Relaxed structures: ZnGeAs2

The crystal structure of ZnGeAs2 was changed from I-42d to R3m or P-4m2. The composition was held, and the atoms and the lattice relaxed within each structure's symmetry.

ZnGeAs2 (I-42d), relaxed in r2SCAN+rVV10:
{"group": "I-42d", "cell": {"a": 5.651, "c": 11.156}, "sites": [["As", "8d", 0.2494, 0.75, 0.625], ["Ge", "4b", 0, 0, 0.5], ["Zn", "4a", 0, 0, 0]]}

ZnGeAs2 (R3m), relaxed in r2SCAN+rVV10:
{"group": "R3m", "cell": {"a": 4.003, "c": 19.429}, "sites": [["As", "3a", 0, 0, 0.1294], ["As", "3a", 0, 0, 0.6377], ["Ge", "3a", 0, 0, 0.5155], ["Zn", "3a", 0, 0, 0.9997]]}

ZnGeAs2 (P-4m2), relaxed in r2SCAN:
{"group": "P-4m2", "cell": {"a": 3.981, "c": 5.685}, "sites": [["As", "2g", 0, 0.5, 0.2435], ["Ge", "1c", 0.5, 0.5, 0.5], ["Zn", "1a", 0, 0, 0]]}

ZnGeAs2 (P-4m2), relaxed in PBEsol:
{"group": "P-4m2", "cell": {"a": 3.979, "c": 5.651}, "sites": [["As", "2g", 0, 0.5, 0.2412], ["Ge", "1c", 0.5, 0.5, 0.5], ["Zn", "1a", 0, 0, 0]]}

ZnGeAs2 (P-4m2), relaxed in r2SCAN+rVV10:
{"group": "P-4m2", "cell": {"a": 3.965, "c": 5.662}, "sites": [["As", "2g", 0, 0.5, 0.2432], ["Ge", "1c", 0.5, 0.5, 0.5], ["Zn", "1a", 0, 0, 0]]}
